Tetragonal TiWRu6 from first principles

TiWRu6 was built from TiMoRu6 (P4/mmm; itself made from NbRu3 by substitution) by replacing Mo by W.

How was it computed?
We optimised the atoms and lattice with plane-wave PBEsol in VASP, keeping the symmetry. For comparison we relaxed it with the machine-learned potential PET-OMAD-S.

Computing times, on virtual CPUs of a shared Intel Xeon server
Method | k-points | One run
PBEsol (VASP) | 9×9×5 | 2.7 min on 1 CPU
r2SCAN (VASP) | 9×9×5 | 4.8 min on 1 CPU
PET-OMAD-S | n/a | under 1 s on 1 CPU
One run is the wall time to compute the 8-atom cell from scratch, at fixed geometry with those k-points, plus any analysis of its bands, orbitals and charges, which differs between methods.

The thermal expansion is from quasi-harmonic theory to first order, for the perfect crystal. Against 85 measured crystals, PBEsol's mean coefficient was typically 8% off in insulators and 12% in metals, mostly too low, and one time in ten a quarter off or more. The phonons were computed in supercells, with k-meshes of their own and a smearing of 0.3 eV. The learned potential's expansion is only a rough guide: typically 10% off PBEsol's, and at times a third or more. A metal's electrons add a small part, which the learned potential leaves out. The heat capacity is that of harmonic phonons and any free electrons at the static lattice, with the work of expansion. Against 97 measured crystals, PBEsol's heat capacity was typically 1.5% off, and one time in ten 5% or more.

What does the calculation predict?
Method | Formation energy (eV/atom) | Volume per atom (Å³) | Mean linear thermal expansion coefficient at 300 K (10⁻⁶/K) | Heat capacity at constant pressure at 300 K (J/(K·mol of atoms))
PBEsol | −0.101 | 13.86 | 7.82 | 24.9
PET-OMAD-S | n/a | 13.84 | 8.28 | 24.1

It has no band gap in PBEsol, and the states at the Fermi level are mainly Ru d.

What is known of its stability?
At 0 K, PBEsol finds no imaginary vibration at the zone centre.

Where are the atoms?
data_TiWRu6
_symmetry_space_group_name_H-M 'P4/mmm'
_symmetry_Int_Tables_number 123
_cell_length_a 3.822
_cell_length_b 3.822
_cell_length_c 7.594
_cell_angle_alpha 90
_cell_angle_beta 90
_cell_angle_gamma 90
loop_
_atom_site_label
_atom_site_fract_x
_atom_site_fract_y
_atom_site_fract_z
Ti1 0 0 0
W1 0 0 0.5
Ru1 0.5 0.5 0
Ru2 0 0.5 0.2524
Ru3 0.5 0.5 0.5